Computed properties of Ti4C2PS (P-6m2)

Ti4C2PS was built from V4C2PS (P-6m2) by replacing V by Ti.

How was it computed?
r2SCAN: meta-GGA DFT (our DFT code), gave the structure
PBEsol: plane-wave DFT (our DFT code), relaxed for itself

Computing times, on virtual CPUs of a shared AMD EPYC server
Method | k-points | One run
r2SCAN (our DFT code) | 15×15×4 | 67 s on 1 CPU
PBEsol (our DFT code) | 15×15×4 | 42 s on 1 CPU
r2SCAN+SOC (our DFT code) | 15×15×4 | 2.3 min on 1 CPU
HSE06 (our DFT code) | 12×12×3 | 65 s on 4 CPUs
HSEsol (our DFT code) | 12×12×3 | 56 s on 4 CPUs
RPA@r2SCAN (VASP) | n/a | not given
One run is the wall time to compute the 8-atom cell from scratch, at fixed geometry with those k-points, plus any analysis of its bands, orbitals and charges, which differs between methods. The RPA's time for a cell covers about twenty starts of its program, on the primitive cell and several k-meshes, which count as one run.

The formation energy's elemental references include diamond-cubic C, orthorhombic P and the S8 molecule. The resistivity is only the part that phonons cause in a perfect, ordered crystal, by the Boltzmann equation with harmonic phonons and no thermal expansion. In tests, half of 74 compounds measured 1.1 to 2 times r2SCAN's value, or 1.2 to 2.1 times PBEsol's, in part from their defects. A quarter measured more, carbides often several times as much, and a few about a third less than was computed. The mean over directions is the inverse of the mean conductivity, and is near a polycrystal's value.

Where are the atoms?
The crystal is hexagonal (P-6m2). Its primitive cell in POSCAR format:
Ti4C2PS
1.0
3.1957 0 0
-1.5979 2.7676 0
0 0 11.3283
C P S Ti
2 1 1 4
Direct
0.6667 0.3333 0.2515
0.6667 0.3333 0.7485
0 0 0
0.3333 0.6667 0.5
0 0 0.3504
0 0 0.6496
0.3333 0.6667 0.1494
0.3333 0.6667 0.8506

What does the calculation predict?
Property | Method and value
Formation energy (eV/atom) | r2SCAN gives −1.319, PBEsol gives −1.256
Volume per atom (Å³) | r2SCAN gives 12.52, PBEsol gives 12.17
Resistivity from phonons at 300 K (mean over directions), in μΩ cm | r2SCAN gives 25.8, PBEsol gives 24.2
Bulk modulus (GPa) | PBEsol gives 198

It has no band gap in r2SCAN, and the states at the Fermi level are mainly Ti d. It has none in HSE06 or HSEsol either.

What is known of its stability?
At 0 K, r2SCAN finds no imaginary vibration in a supercell of 400 atoms. The RPA's numerical error is about 5 meV per atom in a crystal with a clear gap and 15 in one without, or at times three times that, so it doesn't resolve smaller differences. In RPA@r2SCAN (VASP), at the r2SCAN geometry, this crystal's formation energy from the elements is −1.228 eV/atom.